Magnetic moments of Ba4V2O9 (P63/m)

The starting structure is that of Ba4Ta2O9 (P63/m), with Ta replaced by V.

VASP relaxed the atoms and the lattice in PBE+U, with PBE PAW potentials (O, V_pv, Ba_sv_GW), a 520 eV cutoff, Gaussian smearing of 0.05 eV, U = 3.25 eV on V d and 5×5×2 k-points along the computed cell's own vectors. r2SCAN was run once at that geometry, with no U, from the same starting spins. The spins are collinear and spin–orbit coupling is left out, so no moment has an orbital part. An atom's moment is the part within a sphere round it, so the atoms' moments needn't add up to the cell's.

Computing times, on virtual CPUs of a shared Intel Xeon server
Method | k-points | Work | Runs | Total CPU time
PBE+U (VASP) | 5×5×2 | 1 cell of 30 atoms, relaxed | 5 | 6.6 h
r2SCAN (VASP) | 5×5×2 | 1 cell of 30 atoms, fixed geometry | 1 | 2.8 h
A total includes any relaxation, mostly from another method's geometry, and further runs for band edges, spin states, other properties or references, whose cells and meshes can differ.

The PBE+U formation energy is against the pure elements, each relaxed by the same method but with no U on V. It includes the fitted corrections of Wang et al. (2021) that the Materials Project uses: −0.687 eV for each O and −1.700 eV for each V. In a test on known compounds, such values lay typically 0.05 eV per atom from measured enthalpies, and over 0.18 in one case of ten. It doesn't show whether the crystal is stable against other compounds.

The crystal is hexagonal, P63/m (No. 176), with a = 5.923 Å, c = 16.492 Å. These and the sites are of the conventional cell, and the computed one has 30 atoms.

Element | Site | Position | Spin moment in PBE+U (μB) | Spin moment in r2SCAN (μB)
O | 6h | 0.4932, 0.0401, 1/4 | 0.00 | 0.00
O | 12i | 0.3604, 0.2180, 0.1118 | 0.00 | 0.00
V | 4f | 2/3, 1/3, 0.1622 | 0.00 | 0.00
Ba | 2a | 0, 0, 1/4 | 0.00 | 0.00
Ba | 4f | 1/3, 2/3, 0.1363 | 0.00 | 0.00
Ba | 2b | 0, 0, 0 | 0.00 | 0.00

Net spin moment of the 30-atom cell: PBE+U gives 0.00 μB, r2SCAN gives 0.00 μB
Formation energy: PBE+U gives −2.934 eV/atom
Volume: PBE+U gives 16.70 Å³ per atom

In PBE+U the state given has no atom with a moment of 0.1 μB or more, and a gap at the computed k-points. Its spins started with sizes of 3 μB on V. The crystal was first relaxed from a start with parallel spins, and two other patterns of signs were then tried at that geometry. Both ended with much the same moments as the first. An order that wasn't tried may lie lower. The relaxation kept the symmetry of the atoms and their starting spins. Any distortions of under 0.02 Å were then averaged out.